Relaxed structures: In2PAs

One point defect at a time was put into In2PAs: P vacancy; In-on-P antisite; In interstitial. The perfect cell has 32 atoms. Its lattice was held, and the atoms relaxed.

A neutral P vacancy in In2PAs (P-4m2), 32-atom cell, relaxed in PBE (Quantum ESPRESSO):
{"group": "I-42m", "cell": {"a": 12.138, "c": 12.144}, "sites": [["As", "16j", 0.0013, 0.2465, 0.2447], ["In", "8i", 0.1181, 0.1181, 0.1046], ["In", "8i", 0.1246, 0.1246, 0.6234], ["In", "16j", 0.1248, 0.3733, 0.3777], ["P", "2b", 0, 0, 0.5], ["P", "4c", 0, 0.5, 0], ["P", "8i", 0.249, 0.249, 0.499]]}

A neutral In-on-P antisite in In2PAs (P-4m2), 32-atom cell, relaxed in PBE (Quantum ESPRESSO):
{"group": "I-42m", "cell": {"a": 12.138, "c": 12.144}, "sites": [["As", "16j", 0.0013, 0.2499, 0.2459], ["In", "2a", 0, 0, 0], ["In", "8i", 0.1197, 0.1197, 0.626], ["In", "8i", 0.1405, 0.1405, 0.115], ["In", "16j", 0.1226, 0.3744, 0.379], ["P", "2b", 0, 0, 0.5], ["P", "4c", 0, 0.5, 0], ["P", "8i", 0.2382, 0.2382, 0.4967]]}

A neutral In interstitial in In2PAs (P-4m2), 32-atom cell, relaxed in PBE (Quantum ESPRESSO):
{"group": "I-42m", "cell": {"a": 12.138, "c": 12.144}, "sites": [["As", "8f", 0, 0.2495, 0], ["As", "8g", 0, 0.2491, 0.5], ["In", "2a", 0, 0, 0], ["In", "8i", 0.1213, 0.1213, 0.3711], ["In", "8i", 0.1403, 0.1403, 0.8565], ["In", "16j", 0.1223, 0.3771, 0.1264], ["P", "4d", 0, 0.5, 0.25], ["P", "4e", 0, 0, 0.2469], ["P", "8i", 0.239, 0.239, 0.2389]]}
